Crystal record: Zr2Ti2NbN5 (Immm)

This crystal was built from Zr2Ti2VN5 (Immm; itself made from TiN by substitution) by replacing V by Nb.

We optimised the atoms and lattice with plane-wave PBE in Quantum ESPRESSO, keeping the symmetry. For comparison we relaxed it with the machine-learned potential PET-OMat-S and r2SCAN (our DFT code).

Computing times, on virtual CPUs of a shared Intel Xeon (Granite Rapids) server
Method | k-points | One run
PBE (Quantum ESPRESSO) | 10×10×10 | not given
r2SCAN (our DFT code) | 10×10×10 | 3.3 min on 1 CPU
HSE06 (our DFT code) | 6×6×6 | 79 s on 12 CPUs
PET-OMat-S | n/a | under 1 s on 1 CPU
One run is the wall time to compute the 10-atom cell from scratch, at fixed geometry with those k-points, plus any analysis of its bands, orbitals and charges, which differs between methods.

The density of states is a broadened average over interpolated bands, and can be 20% or more from the value at the Fermi level itself.

The crystal is orthorhombic (Immm). Its primitive cell in JSON:
{"lattice_angstrom": [[-3.1156, 0.0, 0.0], [0.0, 4.4464, 0.0], [1.5578, -2.2232, -7.8568]], "species": ["N", "N", "N", "N", "N", "Ti", "Ti", "Nb", "Zr", "Zr"], "fractional": [[0.7943, 0.2943, 0.5886], [0.2057, 0.7057, 0.4114], [0.6047, 0.1047, 0.2093], [0.0, 0.5, 0.0], [0.3953, 0.8953, 0.7907], [0.7978, 0.7978, 0.5956], [0.2022, 0.2022, 0.4044], [0.0, 0.0, 0.0], [0.6026, 0.6026, 0.2053], [0.3974, 0.3974, 0.7947]]}

Formation energy (eV/atom): PBE gives −1.562, PET-OMat-S gives −1.596, r2SCAN gives −1.739
Volume per atom (Å³): PBE gives 10.88, PET-OMat-S gives 10.94, r2SCAN gives 10.81
Bulk modulus (GPa): PET-OMat-S gives 262
Density of states at E_F (states/eV per atom): PBE gives 0.45, r2SCAN gives 0.43

It has no band gap in PBE, and the states at the Fermi level are mainly Ti d and Nb d.

At 0 K, PET-OMat-S finds it unstable, with imaginary vibration in a supercell of 80 atoms (down to 140i cm⁻¹).